Hexagonal Mg3RuPd2Pb3 from first principles

Mg3RuPd2Pb3 was derived from Mg3RuPd2Sn3 (P-62m) by replacing Sn by Pb.

r2SCAN: meta-GGA DFT (our DFT code), gave the structure
HSE06: hybrid DFT (our DFT code), at the r2SCAN geometry
PBEsol: plane-wave DFT (our DFT code), relaxed for itself
PET-OMAD-S: machine-learned potential, relaxed for itself

Computing times, on virtual CPUs of a shared AMD EPYC server
Method | k-points | One run
r2SCAN (our DFT code) | 5×5×10 | 61 s on 1 CPU
r2SCAN (GPAW) | 5×5×10 | not given
PBEsol (our DFT code) | 5×5×10 | 39 s on 1 CPU
SCAN (VASP) | 5×5×10 | not given
TM (VASP) | 5×5×10 | not given
HSE06 (our DFT code) | 5×5×10 | 74 s on 8 CPUs
HSE12s (our DFT code) | 5×5×10 | 64 s on 8 CPUs
PET-OMAD-S | n/a | under 1 s on 1 CPU
One run is the wall time to compute the 9-atom cell from scratch, at fixed geometry with those k-points, plus any analysis of its bands, orbitals and charges, which differs between methods.

HSE06 tends to make a metal's bands too wide and its moments too large, so a GGA is often nearer to measurement. The density of states is a broadened average over interpolated bands, and can be 20% or more from the value at the Fermi level itself.

{"space_group": "P-62m (No. 189)", "abc_angstrom": [7.711, 7.711, 3.466], "angles": [90, 90, 120], "sites": [["Mg", "3f", 0, 0.6147, 0], ["Ru", "1a", 0, 0, 0], ["Pd", "2d", 0.3333, 0.6667, 0.5], ["Pb", "3g", 0, 0.2799, 0.5]]}

Property | r2SCAN | HSE06 | PBEsol | PET-OMAD-S
Formation energy (eV/atom) | −0.230 | n/a | −0.213 | −0.215
Volume per atom (Å³) | 19.83 | n/a | 19.52 | 19.38
Bulk modulus (GPa) | n/a | n/a | n/a | 86
Density of states at E_F (states/eV per atom) | 0.45 | 0.36 | 0.48 | n/a
Highest phonon at Γ (cm⁻¹) | n/a | n/a | 223 | 223

It has no band gap in r2SCAN. It has none in HSE06 or HSE12s either.

At 0 K, PBEsol finds no imaginary vibration at the zone centre.